Relaxed structures: Nb3S4

In Nb3S4, one Nb atom in 12 was replaced by V, Mo or Sb. All runs used one cell of 28 atoms, in which the atoms and the lattice relaxed.

V substituting for Nb in Nb3S4 (P63/m), 1 in 12, relaxed in r2SCAN:
28
Lattice="0 0 -6.764 9.6366 0.0061 0 -4.8235 -8.281 0" pbc="T T T"
S 1.749 -7.815 -5.919
Nb -0.686 -7.336 -5.919
S -2.886 -5.905 -5.919
Nb 1.925 -5.196 -5.919
Nb -1.252 -4.033 -5.919
S 1.117 -2.842 -5.919
S 4.813 -2.757 -5.919
S -0.012 -5.55 -4.203
S 3.695 -5.415 -4.227
Nb 6.074 -4.274 -4.209
Nb 2.872 -3.07 -4.201
S 7.69 -2.383 -4.226
Nb 5.498 -0.925 -4.195
S 3.091 -0.424 -4.171
S 1.701 -7.76 -2.537
V -0.647 -7.379 -2.537
S -2.837 -5.935 -2.537
Nb 1.929 -5.176 -2.537
Nb -1.261 -4.029 -2.537
S 1.088 -2.837 -2.537
S 4.814 -2.765 -2.537
S -0.012 -5.55 -0.87
Nb 6.074 -4.274 -0.864
Nb 2.872 -3.07 -0.872
Nb 5.498 -0.925 -0.878
S 3.091 -0.424 -0.902
S 3.695 -5.415 -0.846
S 7.69 -2.383 -0.847

V substituting for Nb in Nb3S4 (P63/m), 1 in 12, relaxed in PBEsol:
28
Lattice="0 0 -6.6641 9.5357 0.0052 0 -4.7723 -8.1901 0" pbc="T T T"
S 1.741 -7.727 -5.831
Nb -0.682 -7.232 -5.831
S -2.851 -5.849 -5.831
Nb 1.882 -5.162 -5.831
Nb -1.208 -4 -5.831
S 1.097 -2.812 -5.831
S 4.763 -2.731 -5.831
S 3.662 -5.354 -4.165
S 7.606 -2.353 -4.165
S -0.012 -5.494 -4.136
Nb 5.984 -4.223 -4.145
Nb 2.864 -3.01 -4.14
Nb 5.447 -0.946 -4.139
S 3.052 -0.419 -4.103
S 1.676 -7.671 -2.499
V -0.651 -7.259 -2.499
S -2.793 -5.88 -2.499
Nb 1.888 -5.14 -2.499
Nb -1.216 -3.99 -2.499
S 1.073 -2.803 -2.499
S 4.764 -2.736 -2.499
S -0.012 -5.494 -0.862
Nb 5.984 -4.223 -0.853
Nb 2.864 -3.01 -0.858
Nb 5.447 -0.946 -0.859
S 3.052 -0.419 -0.895
S 3.662 -5.354 -0.833
S 7.606 -2.353 -0.833

V substituting for Nb in Nb3S4 (P63/m), 1 in 12, relaxed in HSE06:
28
Lattice="0 0 -6.7145 9.5682 0.0232 0 -4.804 -8.2392 0" pbc="T T T"
S 1.731 -7.755 -5.875
Nb -0.693 -7.299 -5.875
S -2.873 -5.88 -5.875
Nb 1.906 -5.154 -5.875
Nb -1.253 -4.015 -5.875
S 1.094 -2.82 -5.875
S 4.772 -2.73 -5.875
S -0.02 -5.519 -4.173
S 3.666 -5.378 -4.197
Nb 6.023 -4.234 -4.187
Nb 2.844 -3.052 -4.176
S 7.627 -2.352 -4.197
Nb 5.453 -0.9 -4.167
S 3.06 -0.423 -4.143
S 1.688 -7.709 -2.518
V -0.653 -7.344 -2.518
S -2.824 -5.899 -2.518
Nb 1.912 -5.139 -2.518
Nb -1.259 -4.007 -2.518
S 1.073 -2.818 -2.518
S 4.773 -2.738 -2.518
S -0.02 -5.519 -0.863
Nb 2.844 -3.052 -0.86
Nb 5.453 -0.9 -0.868
S 3.06 -0.423 -0.893
S 3.666 -5.378 -0.839
Nb 6.023 -4.234 -0.849
S 7.627 -2.352 -0.839

Mo substituting for Nb in Nb3S4 (P63/m), 1 in 12, relaxed in r2SCAN:
28
Lattice="0 0 -6.7354 9.67 0.0384 0 -4.8681 -8.3659 0" pbc="T T T"
S 1.721 -7.867 -5.894
Nb -0.724 -7.418 -5.894
S -2.892 -5.958 -5.894
Nb 1.949 -5.219 -5.894
Nb -1.289 -4.059 -5.894
S 1.102 -2.878 -5.894
S 4.821 -2.759 -5.894
S -0.015 -5.574 -4.191
S 3.714 -5.45 -4.208
Nb 6.094 -4.286 -4.198
Nb 2.862 -3.118 -4.185
S 7.684 -2.371 -4.209
Nb 5.501 -0.892 -4.172
S 3.076 -0.449 -4.188
S 1.715 -7.827 -2.526
Mo -0.684 -7.446 -2.526
S -2.856 -5.983 -2.526
Nb 1.939 -5.197 -2.526
Nb -1.294 -4.052 -2.526
S 1.078 -2.869 -2.526
S 4.81 -2.771 -2.526
S -0.015 -5.574 -0.86
Nb 6.094 -4.286 -0.853
Nb 2.862 -3.118 -0.866
Nb 5.501 -0.892 -0.88
S 3.076 -0.449 -0.863
S 3.714 -5.45 -0.843
S 7.684 -2.371 -0.843

Mo substituting for Nb in Nb3S4 (P63/m), 1 in 12, relaxed in PBEsol:
28
Lattice="0 0 -6.6559 9.5538 0.0324 0 -4.8049 -8.25 0" pbc="T T T"
S 1.716 -7.759 -5.824
Nb -0.716 -7.286 -5.824
S -2.859 -5.88 -5.824
Nb 1.904 -5.177 -5.824
Nb -1.236 -4.014 -5.824
S 1.087 -2.836 -5.824
S 4.762 -2.727 -5.824
S 3.674 -5.38 -4.158
S 7.599 -2.34 -4.161
S -0.011 -5.501 -4.139
Nb 5.991 -4.224 -4.148
Nb 2.85 -3.05 -4.134
Nb 5.444 -0.913 -4.131
S 3.031 -0.445 -4.141
S 1.702 -7.724 -2.496
Mo -0.683 -7.319 -2.496
S -2.823 -5.906 -2.496
Nb 1.899 -5.15 -2.496
Nb -1.244 -4.003 -2.496
S 1.062 -2.824 -2.496
S 4.754 -2.734 -2.496
S -0.011 -5.501 -0.853
Nb 2.85 -3.05 -0.858
Nb 5.444 -0.913 -0.861
S 3.031 -0.445 -0.851
S 3.674 -5.38 -0.833
Nb 5.991 -4.224 -0.844
S 7.599 -2.34 -0.831

Mo substituting for Nb in Nb3S4 (P63/m), 1 in 12, relaxed in HSE06:
28
Lattice="0 0 -6.6852 9.6044 0.0394 0 -4.8361 -8.3188 0" pbc="T T T"
S 1.707 -7.82 -5.85
Nb -0.72 -7.382 -5.85
S -2.869 -5.93 -5.85
Nb 1.936 -5.185 -5.85
Nb -1.286 -4.034 -5.85
S 1.088 -2.862 -5.85
S 4.79 -2.742 -5.85
S -0.016 -5.542 -4.16
S 3.692 -5.419 -4.176
Nb 6.056 -4.263 -4.169
Nb 2.843 -3.103 -4.157
S 7.627 -2.351 -4.177
S 3.055 -0.449 -4.156
Nb 5.461 -0.882 -4.134
S 1.706 -7.777 -2.507
Mo -0.679 -7.4 -2.507
S -2.832 -5.953 -2.507
Nb 1.925 -5.167 -2.507
Nb -1.288 -4.027 -2.507
S 1.069 -2.853 -2.507
S 4.775 -2.758 -2.507
S -0.016 -5.542 -0.854
Nb 2.843 -3.103 -0.857
Nb 5.461 -0.882 -0.88
S 3.055 -0.449 -0.857
S 3.692 -5.419 -0.837
Nb 6.056 -4.263 -0.845
S 7.627 -2.351 -0.837

Sb substituting for Nb in Nb3S4 (P63/m), 1 in 12, relaxed in r2SCAN:
28
Lattice="0 0 -6.8753 9.6629 -0.1688 0 -4.6823 -8.5089 0" pbc="T T T"
S 1.986 -8.048 -6.016
Nb -0.427 -7.601 -6.016
S -2.765 -6.015 -6.016
Nb 2.033 -5.374 -6.016
Nb -1.156 -4.132 -6.016
S 1.232 -3.032 -6.016
S 4.879 -3.025 -6.016
Nb 5.653 -1.166 -4.554
Nb 6.187 -4.472 -4.375
S 3.206 -0.68 -4.446
S 0.081 -5.695 -4.312
S 3.78 -5.662 -4.297
Nb 2.958 -3.328 -4.278
S 7.835 -2.611 -4.332
S 1.577 -8.179 -2.578
Sb -0.992 -7.602 -2.578
S -2.99 -5.85 -2.578
Nb 2.021 -5.376 -2.578
Nb -1.226 -4.074 -2.578
S 1.201 -3.04 -2.578
S 4.953 -2.912 -2.578
S 3.78 -5.662 -0.859
Nb 2.958 -3.328 -0.879
S 0.081 -5.695 -0.845
Nb 6.187 -4.472 -0.782
S 7.835 -2.611 -0.825
S 3.206 -0.68 -0.711
Nb 5.653 -1.166 -0.602

Sb substituting for Nb in Nb3S4 (P63/m), 1 in 12, relaxed in PBEsol:
28
Lattice="0 0 -6.7955 9.5139 -0.1396 0 -4.6338 -8.3993 0" pbc="T T T"
S 1.914 -7.922 -5.946
Nb -0.492 -7.439 -5.946
S -2.739 -5.935 -5.946
Nb 1.958 -5.322 -5.946
Nb -1.106 -4.088 -5.946
S 1.2 -2.985 -5.946
S 4.795 -2.957 -5.946
Nb 5.553 -1.142 -4.474
S 3.095 -0.679 -4.435
S 3.717 -5.579 -4.253
Nb 6.045 -4.375 -4.315
S 7.712 -2.551 -4.283
S 0.064 -5.609 -4.244
Nb 2.939 -3.236 -4.241
S 1.617 -8.037 -2.548
Sb -0.979 -7.554 -2.548
S -2.952 -5.778 -2.548
Nb 1.964 -5.327 -2.548
Nb -1.171 -4.031 -2.548
S 1.189 -2.991 -2.548
S 4.874 -2.84 -2.548
S 0.064 -5.609 -0.853
Nb 2.939 -3.236 -0.855
S 3.717 -5.579 -0.843
Nb 6.045 -4.375 -0.781
S 7.712 -2.551 -0.814
S 3.095 -0.679 -0.662
Nb 5.553 -1.142 -0.623

Sb substituting for Nb in Nb3S4 (P63/m), 1 in 12, relaxed in HSE06:
28
Lattice="0 0 -6.8214 9.6211 -0.1689 0 -4.6611 -8.4611 0" pbc="T T T"
S 1.971 -7.999 -5.969
Nb -0.426 -7.557 -5.969
S -2.744 -5.985 -5.969
Nb 2.03 -5.337 -5.969
Nb -1.157 -4.109 -5.969
S 1.218 -3.016 -5.969
S 4.859 -3.011 -5.969
Nb 5.622 -1.158 -4.519
S 3.198 -0.681 -4.418
S 0.081 -5.663 -4.277
S 3.771 -5.629 -4.266
Nb 6.168 -4.447 -4.342
Nb 2.943 -3.316 -4.251
S 7.798 -2.593 -4.299
S 1.566 -8.123 -2.558
Sb -0.978 -7.553 -2.558
S -2.983 -5.823 -2.558
Nb 2.021 -5.346 -2.558
Nb -1.228 -4.055 -2.558
S 1.194 -3.033 -2.558
S 4.934 -2.898 -2.558
Nb 2.943 -3.316 -0.865
S 0.081 -5.663 -0.839
S 3.771 -5.629 -0.85
Nb 6.168 -4.447 -0.774
S 7.798 -2.593 -0.817
S 3.198 -0.681 -0.698
Nb 5.622 -1.158 -0.597
